Relaxed structures: CdMg4S2Se3

In CdMg4S2Se3, every Mg atom was replaced by Sn or Hg. Each began in the structure of CdMg4S2Se3, and the atoms and the lattice relaxed within its symmetry.

CdMg4S2Se3 (R3m), relaxed in r2SCAN+rVV10:
{"group": "R3m", "cell": {"a": 4.141, "c": 50.654}, "sites": [["Cd", "3a", 0, 0, 0.9983], ["Mg", "3a", 0, 0, 0.1985], ["Mg", "3a", 0, 0, 0.4009], ["Mg", "3a", 0, 0, 0.5999], ["Mg", "3a", 0, 0, 0.8025], ["S", "3a", 0, 0, 0.648], ["S", "3a", 0, 0, 0.8508], ["Se", "3a", 0, 0, 0.0504], ["Se", "3a", 0, 0, 0.2491], ["Se", "3a", 0, 0, 0.4516]]}

CdMg4S2Se3 (R3m), relaxed in r2SCAN50:
{"group": "R3m", "cell": {"a": 4.129, "c": 50.541}, "sites": [["Cd", "3a", 0, 0, 0.9983], ["Mg", "3a", 0, 0, 0.1985], ["Mg", "3a", 0, 0, 0.401], ["Mg", "3a", 0, 0, 0.5999], ["Mg", "3a", 0, 0, 0.8026], ["S", "3a", 0, 0, 0.648], ["S", "3a", 0, 0, 0.8507], ["Se", "3a", 0, 0, 0.0504], ["Se", "3a", 0, 0, 0.2491], ["Se", "3a", 0, 0, 0.4516]]}

CdSn4S2Se3 (R3m), unstable to distortion according to a learned potential, relaxed in PBEsol:
{"group": "R3m", "cell": {"a": 3.956, "c": 71.28}, "sites": [["Cd", "3a", 0, 0, 0.0005], ["S", "3a", 0, 0, 0.6561], ["S", "3a", 0, 0, 0.8499], ["Se", "3a", 0, 0, 0.0408], ["Se", "3a", 0, 0, 0.2518], ["Se", "3a", 0, 0, 0.4456], ["Sn", "3a", 0, 0, 0.2024], ["Sn", "3a", 0, 0, 0.3956], ["Sn", "3a", 0, 0, 0.6068], ["Sn", "3a", 0, 0, 0.8005]]}

CdSn4S2Se3 (R3m), unstable to distortion according to a learned potential, relaxed in r2SCAN50:
{"group": "R3m", "cell": {"a": 3.934, "c": 78.738}, "sites": [["Cd", "3a", 0, 0, 0.9992], ["S", "3a", 0, 0, 0.1491], ["S", "3a", 0, 0, 0.3412], ["Se", "3a", 0, 0, 0.5539], ["Se", "3a", 0, 0, 0.746], ["Se", "3a", 0, 0, 0.9593], ["Sn", "3a", 0, 0, 0.2016], ["Sn", "3a", 0, 0, 0.3938], ["Sn", "3a", 0, 0, 0.6071], ["Sn", "3a", 0, 0, 0.7989]]}

CdHg4S2Se3 (R3m), relaxed in PBEsol:
{"group": "R3m", "cell": {"a": 4.256, "c": 52.182}, "sites": [["Cd", "3a", 0, 0, 0.9976], ["Hg", "3a", 0, 0, 0.1989], ["Hg", "3a", 0, 0, 0.3999], ["Hg", "3a", 0, 0, 0.6016], ["Hg", "3a", 0, 0, 0.8022], ["S", "3a", 0, 0, 0.6504], ["S", "3a", 0, 0, 0.8508], ["Se", "3a", 0, 0, 0.0483], ["Se", "3a", 0, 0, 0.2499], ["Se", "3a", 0, 0, 0.4504]]}

CdHg4S2Se3 (R3m), relaxed in r2SCAN+rVV10:
{"group": "R3m", "cell": {"a": 4.267, "c": 52.308}, "sites": [["Cd", "3a", 0, 0, 0.9976], ["Hg", "3a", 0, 0, 0.1989], ["Hg", "3a", 0, 0, 0.3999], ["Hg", "3a", 0, 0, 0.6016], ["Hg", "3a", 0, 0, 0.8021], ["S", "3a", 0, 0, 0.6504], ["S", "3a", 0, 0, 0.8509], ["Se", "3a", 0, 0, 0.0483], ["Se", "3a", 0, 0, 0.2498], ["Se", "3a", 0, 0, 0.4505]]}

CdHg4S2Se3 (R3m), relaxed in r2SCAN50:
{"group": "R3m", "cell": {"a": 4.241, "c": 51.988}, "sites": [["Cd", "3a", 0, 0, 0.9978], ["Hg", "3a", 0, 0, 0.1989], ["Hg", "3a", 0, 0, 0.4], ["Hg", "3a", 0, 0, 0.6012], ["Hg", "3a", 0, 0, 0.8019], ["S", "3a", 0, 0, 0.6501], ["S", "3a", 0, 0, 0.8508], ["Se", "3a", 0, 0, 0.0487], ["Se", "3a", 0, 0, 0.2498], ["Se", "3a", 0, 0, 0.4507]]}
